Relaxed structures: FeAl

A uniaxial stress strained FeAl along [110]. Positive strain is tensile. The atoms and the rest of the lattice relaxed, so that the only stress is the imposed one.

FeAl (Pm-3m), spin-polarized, relaxed in PBEsol (our DFT code):
{"group": "Pm-3m", "cell": {"a": 2.845}, "sites": [["Al", "1b", 0.5, 0.5, 0.5], ["Fe", "1a", 0, 0, 0]]}

FeAl (Pm-3m), -2% uniaxial strain along [110], spin-polarized, relaxed in PBEsol (our DFT code):
{"group": "Cmmm", "cell": {"a": 3.943, "b": 4.02, "c": 2.879}, "sites": [["Al", "2c", 0, 0.5, 0.5], ["Fe", "2a", 0, 0, 0]]}

FeAl (Pm-3m), -1% uniaxial strain along [110], spin-polarized, relaxed in PBEsol (our DFT code):
{"group": "Cmmm", "cell": {"a": 3.984, "b": 4.022, "c": 2.861}, "sites": [["Al", "2c", 0, 0.5, 0.5], ["Fe", "2a", 0, 0, 0]]}

FeAl (Pm-3m), +1% uniaxial strain along [110], spin-polarized, relaxed in PBEsol (our DFT code):
{"group": "Cmmm", "cell": {"a": 4.027, "b": 4.064, "c": 2.83}, "sites": [["Al", "2c", 0, 0.5, 0.5], ["Fe", "2a", 0, 0, 0]]}

FeAl (Pm-3m), +1% uniaxial strain along [110], spin-polarized, relaxed in MS0 (VASP) (doubtful: the cells may be in different spin or electronic states, so their differences needn't come from the stated change):
{"group": "Cmmm", "cell": {"a": 4.037, "b": 4.062, "c": 2.826}, "sites": [["Al", "2c", 0, 0.5, 0.5], ["Fe", "2a", 0, 0, 0]]}

FeAl (Pm-3m), +1% uniaxial strain along [110], spin-polarized, relaxed in r2SCAN (VASP):
{"group": "Cmmm", "cell": {"a": 4.043, "b": 4.07, "c": 2.816}, "sites": [["Al", "2c", 0, 0.5, 0.5], ["Fe", "2a", 0, 0, 0]]}

FeAl (Pm-3m), +2% uniaxial strain along [110], spin-polarized, relaxed in PBEsol (our DFT code):
{"group": "Cmmm", "cell": {"a": 4.03, "b": 4.104, "c": 2.814}, "sites": [["Al", "2c", 0, 0.5, 0.5], ["Fe", "2a", 0, 0, 0]]}

FeAl (Pm-3m), +2% uniaxial strain along [110], other dimensions held, spin-polarized, relaxed in PBEsol (our DFT code):
{"group": "Cmmm", "cell": {"a": 4.024, "b": 4.104, "c": 2.845}, "sites": [["Al", "2c", 0, 0.5, 0.5], ["Fe", "2a", 0, 0, 0]]}

FeAl (Pm-3m), +2% uniaxial strain along [110], other dimensions held, spin-polarized, relaxed in MS0 (VASP) (doubtful: the cells may be in different spin or electronic states, so their differences needn't come from the stated change):
{"group": "Cmmm", "cell": {"a": 4.022, "b": 4.102, "c": 2.844}, "sites": [["Al", "2c", 0, 0.5, 0.5], ["Fe", "2a", 0, 0, 0]]}

FeAl (Pm-3m), +2% uniaxial strain along [110], other dimensions held, spin-polarized, relaxed in r2SCAN (VASP) (doubtful):
{"group": "Cmmm", "cell": {"a": 4.029, "b": 4.11, "c": 2.849}, "sites": [["Al", "2c", 0, 0.5, 0.5], ["Fe", "2a", 0, 0, 0]]}
